Relaxed structures: Na2In2GeS6

A uniaxial stress strained Na2In2GeS6 along [100]. Positive strain is tensile. The atoms and the rest of the lattice relaxed, so that the only stress is the imposed one.

Na2In2GeS6 (Cc), relaxed in PBE (VASP):
{"group": "Cc", "cell": {"a": 12.262, "b": 8.049, "c": 12.539, "beta": 108.52}, "sites": [["Ge", "4a", 0.2903, 0.217, 0.7482], ["In", "4a", 0.0364, 0.4159, 0.8079], ["In", "4a", 0.3561, 0.0554, 0.505], ["Na", "4a", 0.2149, 0.2897, 0.1687], ["Na", "4a", 0.4925, 0.4272, 0.9899], ["S", "4a", 0.0169, 0.279, 0.9778], ["S", "4a", 0.2153, 0.0011, 0.8114], ["S", "4a", 0.216, 0.233, 0.5621], ["S", "4a", 0.2467, 0.4499, 0.8263], ["S", "4a", 0.4155, 0.1983, 0.1234], ["S", "4a", 0.4823, 0.2201, 0.7993]]}

Na2In2GeS6 (Cc), +0.75% uniaxial strain along [100], relaxed in PBE (VASP):
{"group": "Cc", "cell": {"a": 12.354, "b": 8.01, "c": 12.528, "beta": 108.6}, "sites": [["Ge", "4a", 0.2896, 0.2171, 0.7485], ["In", "4a", 0.0359, 0.4169, 0.8079], ["In", "4a", 0.3562, 0.057, 0.5051], ["Na", "4a", 0.2164, 0.2923, 0.1671], ["Na", "4a", 0.4938, 0.4267, 0.9907], ["S", "4a", 0.0171, 0.2791, 0.9782], ["S", "4a", 0.2161, 0.0013, 0.3111], ["S", "4a", 0.2163, 0.234, 0.5621], ["S", "4a", 0.2453, 0.4501, 0.8271], ["S", "4a", 0.4158, 0.1982, 0.1233], ["S", "4a", 0.4804, 0.2221, 0.799]]}

Na2In2GeS6 (Cc), +1.5% uniaxial strain along [100], relaxed in PBE (VASP):
{"group": "Cc", "cell": {"a": 12.446, "b": 7.971, "c": 12.516, "beta": 108.68}, "sites": [["Ge", "4a", 0.289, 0.2171, 0.7489], ["In", "4a", 0.0353, 0.4179, 0.8079], ["In", "4a", 0.3562, 0.059, 0.505], ["Na", "4a", 0.2177, 0.2959, 0.1651], ["Na", "4a", 0.4957, 0.4258, 0.9919], ["S", "4a", 0.0172, 0.2789, 0.9785], ["S", "4a", 0.2167, 0.2356, 0.5621], ["S", "4a", 0.2171, 0.0043, 0.3104], ["S", "4a", 0.2437, 0.4499, 0.828], ["S", "4a", 0.4158, 0.1979, 0.123], ["S", "4a", 0.4785, 0.224, 0.799]]}

Na2In2GeS6 (Cc), +2.25% uniaxial strain along [100], relaxed in PBE (VASP):
{"group": "Cc", "cell": {"a": 12.537, "b": 7.931, "c": 12.507, "beta": 108.74}, "sites": [["Ge", "4a", 0.2885, 0.2176, 0.7492], ["In", "4a", 0.0349, 0.4193, 0.8078], ["In", "4a", 0.3564, 0.0605, 0.5049], ["Na", "4a", 0.2188, 0.2982, 0.1633], ["Na", "4a", 0.4972, 0.4252, 0.9933], ["S", "4a", 0.0173, 0.2792, 0.9787], ["S", "4a", 0.2171, 0.2366, 0.5622], ["S", "4a", 0.218, 0.0065, 0.3101], ["S", "4a", 0.2421, 0.4505, 0.8285], ["S", "4a", 0.4159, 0.1979, 0.1229], ["S", "4a", 0.4767, 0.2263, 0.7989]]}

Na2In2GeS6 (Cc), +2.25% uniaxial strain along [100], other dimensions held, relaxed in PBE (VASP):
{"group": "Cc", "cell": {"a": 12.537, "b": 8.049, "c": 12.567, "beta": 108.91}, "sites": [["Ge", "4a", 0.2887, 0.2144, 0.7488], ["In", "4a", 0.0351, 0.4176, 0.808], ["In", "4a", 0.3573, 0.058, 0.5052], ["Na", "4a", 0.2184, 0.2949, 0.1657], ["Na", "4a", 0.4951, 0.4259, 0.9916], ["S", "4a", 0.0166, 0.2798, 0.9782], ["S", "4a", 0.2176, 0.2305, 0.5623], ["S", "4a", 0.2181, 0.0049, 0.3109], ["S", "4a", 0.2423, 0.4465, 0.8257], ["S", "4a", 0.4161, 0.197, 0.123], ["S", "4a", 0.4775, 0.221, 0.8006]]}
